Relaxed structures: Ca3La6BC2Sn3

In Ca3La6BC2Sn3, every Sn atom was replaced by Ga, Ge or Pb. Each began in the structure of Ca3La6BC2Sn3, and the atoms and the lattice relaxed within its symmetry.

Ca3La6BC2Ga3 (C2/m), unstable to distortion according to a learned potential, relaxed in PBEsol (VASP):
{"group": "C2/m", "cell": {"a": 12.258, "b": 7.178, "c": 8.87, "beta": 90.05}, "sites": [["B", "2c", 0, 0, 0.5], ["C", "4i", 0.1581, 0.5, 0.8245], ["Ca", "2b", 0, 0.5, 0], ["Ca", "4i", 0.1971, 0, 0.3715], ["Ga", "2a", 0, 0, 0], ["Ga", "4i", 0.1757, 0.5, 0.3025], ["La", "4e", 0.25, 0.25, 0], ["La", "8j", 0.0631, 0.2467, 0.6929]]}

Ca3La6BC2Ge3 (C2/m), unstable to distortion according to a learned potential, relaxed in r2SCAN (VASP):
{"group": "C2/m", "cell": {"a": 12.379, "b": 7.283, "c": 8.841, "beta": 91.25}, "sites": [["B", "2a", 0, 0, 0], ["C", "4i", 0.1625, 0.5, 0.6677], ["Ca", "2d", 0, 0.5, 0.5], ["Ca", "4i", 0.187, 0, 0.1421], ["Ge", "2c", 0, 0, 0.5], ["Ge", "4i", 0.1682, 0.5, 0.1763], ["La", "4f", 0.25, 0.25, 0.5], ["La", "8j", 0.0713, 0.2502, 0.8173]]}

Ca3La6BC2Ge3 (C2/m), unstable to distortion according to a learned potential, relaxed in PBEsol (VASP):
{"group": "C2/m", "cell": {"a": 12.231, "b": 7.176, "c": 8.723, "beta": 91.17}, "sites": [["B", "2a", 0, 0, 0], ["C", "4i", 0.1631, 0.5, 0.6675], ["Ca", "2d", 0, 0.5, 0.5], ["Ca", "4i", 0.1826, 0, 0.1503], ["Ge", "2c", 0, 0, 0.5], ["Ge", "4i", 0.168, 0.5, 0.1733], ["La", "4f", 0.25, 0.25, 0.5], ["La", "8j", 0.0751, 0.2508, 0.8207]]}

Ca3La6BC2Pb3 (C2/m), relaxed in PBEsol (VASP):
{"group": "C2/m", "cell": {"a": 12.522, "b": 7.296, "c": 8.89, "beta": 90.63}, "sites": [["B", "2a", 0, 0, 0], ["C", "4i", 0.1648, 0.5, 0.6664], ["Ca", "2d", 0, 0.5, 0.5], ["Ca", "4i", 0.1718, 0, 0.1688], ["La", "4f", 0.25, 0.25, 0.5], ["La", "8j", 0.0835, 0.2535, 0.8287], ["Pb", "2c", 0, 0, 0.5], ["Pb", "4i", 0.167, 0.5, 0.1678]]}

Ca3La6BC2Ga3 (C2/m), held on the lattice of Ca3La6BC2Sn3, relaxed in r2SCAN (VASP):
{"group": "C2/m", "cell": {"a": 12.63, "b": 7.38, "c": 8.98, "beta": 90.88}, "sites": [["B", "2a", 0, 0, 0], ["C", "4i", 0.158, 0.5, 0.6757], ["Ca", "2d", 0, 0.5, 0.5], ["Ca", "4i", 0.1959, 0, 0.1291], ["Ga", "2c", 0, 0, 0.5], ["Ga", "4i", 0.173, 0.5, 0.1954], ["La", "4f", 0.25, 0.25, 0.5], ["La", "8j", 0.065, 0.2483, 0.8081]]}

Ca3La6BC2Ga3 (C2/m), held on the lattice of Ca3La6BC2Sn3, relaxed in PBEsol (VASP):
{"group": "C2/m", "cell": {"a": 12.459, "b": 7.268, "c": 8.85, "beta": 90.73}, "sites": [["B", "2a", 0, 0, 0], ["C", "4i", 0.1593, 0.5, 0.6738], ["Ca", "2d", 0, 0.5, 0.5], ["Ca", "4i", 0.1933, 0, 0.1337], ["Ga", "2c", 0, 0, 0.5], ["Ga", "4i", 0.1726, 0.5, 0.1926], ["La", "4f", 0.25, 0.25, 0.5], ["La", "8j", 0.0664, 0.2491, 0.8101]]}
